Relaxed structures: Sc2GaN3

A uniaxial stress strained Sc2GaN3 along [100]. Positive strain is tensile. Indices refer to the conventional cell of the ordered crystal (Immm). On the cubic axes of the simpler crystal in which Ga and Sc aren't told apart, [100] is of the type <110>. The atoms and the rest of the lattice relaxed, so that the only stress is the imposed one.

Sc2GaN3 (Immm), +1.2% uniaxial strain along [100], relaxed in PBEsol (VASP):
{"group": "Immm", "cell": {"a": 3.148, "b": 4.447, "c": 9.215}, "sites": [["Ga", "2a", 0, 0, 0], ["N", "2d", 0, 0.5, 0], ["N", "4j", 0, 0.5, 0.3375], ["Sc", "4i", 0, 0, 0.3341]]}

Sc2GaN3 (Immm), +2.4% uniaxial strain along [100], relaxed in PBEsol (VASP):
{"group": "Immm", "cell": {"a": 3.186, "b": 4.427, "c": 9.211}, "sites": [["Ga", "2a", 0, 0, 0], ["N", "2d", 0, 0.5, 0], ["N", "4j", 0, 0.5, 0.3369], ["Sc", "4i", 0, 0, 0.3341]]}

Sc2GaN3 (Immm), +3.6% uniaxial strain along [100], relaxed in PBEsol (VASP):
{"group": "Immm", "cell": {"a": 3.223, "b": 4.407, "c": 9.209}, "sites": [["Ga", "2a", 0, 0, 0], ["N", "2d", 0, 0.5, 0], ["N", "4j", 0, 0.5, 0.3364], ["Sc", "4i", 0, 0, 0.334]]}

Sc2GaN3 (Immm), +3.6% uniaxial strain along [100], other dimensions held, relaxed in PBEsol (VASP):
{"group": "Immm", "cell": {"a": 3.223, "b": 4.467, "c": 9.221}, "sites": [["Ga", "2a", 0, 0, 0], ["N", "2d", 0, 0.5, 0], ["N", "4j", 0, 0.5, 0.3367], ["Sc", "4i", 0, 0, 0.334]]}
